Relaxed structures: Rh

Hydrostatic pressure was applied to Rh. The atoms and the lattice relaxed at each pressure.

Rh (Fm-3m), relaxed in WC (Quantum ESPRESSO):
{"group": "Fm-3m", "cell": {"a": 3.794}, "sites": [["Rh", "4a", 0, 0, 0]]}

Rh (Fm-3m), relaxed in PBE+SOC (SIESTA):
{"group": "Fm-3m", "cell": {"a": 3.837}, "sites": [["Rh", "4a", 0, 0, 0]]}

Rh (Fm-3m), at 5 GPa, relaxed in r2SCAN (VASP):
{"group": "Fm-3m", "cell": {"a": 3.783}, "sites": [["Rh", "4a", 0, 0, 0]]}

Rh (Fm-3m), at 5 GPa, relaxed in WC (Quantum ESPRESSO):
{"group": "Fm-3m", "cell": {"a": 3.773}, "sites": [["Rh", "4a", 0, 0, 0]]}

Rh (Fm-3m), at 5 GPa, relaxed in MS2 (GPAW):
{"group": "Fm-3m", "cell": {"a": 3.774}, "sites": [["Rh", "4a", 0, 0, 0]]}

Rh (Fm-3m), at 5 GPa, relaxed in PBE+SOC (SIESTA):
{"group": "Fm-3m", "cell": {"a": 3.815}, "sites": [["Rh", "4a", 0, 0, 0]]}

Rh (Fm-3m), at 10 GPa, relaxed in r2SCAN (VASP):
{"group": "Fm-3m", "cell": {"a": 3.763}, "sites": [["Rh", "4a", 0, 0, 0]]}

Rh (Fm-3m), at 10 GPa, relaxed in WC (Quantum ESPRESSO):
{"group": "Fm-3m", "cell": {"a": 3.754}, "sites": [["Rh", "4a", 0, 0, 0]]}

Rh (Fm-3m), at 10 GPa, relaxed in MS2 (GPAW):
{"group": "Fm-3m", "cell": {"a": 3.755}, "sites": [["Rh", "4a", 0, 0, 0]]}

Rh (Fm-3m), at 10 GPa, relaxed in PBE+SOC (SIESTA):
{"group": "Fm-3m", "cell": {"a": 3.79}, "sites": [["Rh", "4a", 0, 0, 0]]}

Rh (Fm-3m), at 15 GPa, relaxed in r2SCAN (VASP):
{"group": "Fm-3m", "cell": {"a": 3.745}, "sites": [["Rh", "4a", 0, 0, 0]]}

Rh (Fm-3m), at 15 GPa, relaxed in WC (Quantum ESPRESSO):
{"group": "Fm-3m", "cell": {"a": 3.736}, "sites": [["Rh", "4a", 0, 0, 0]]}

Rh (Fm-3m), at 15 GPa, relaxed in MS2 (GPAW):
{"group": "Fm-3m", "cell": {"a": 3.737}, "sites": [["Rh", "4a", 0, 0, 0]]}

Rh (Fm-3m), at 15 GPa, relaxed in PBE+SOC (SIESTA):
{"group": "Fm-3m", "cell": {"a": 3.771}, "sites": [["Rh", "4a", 0, 0, 0]]}
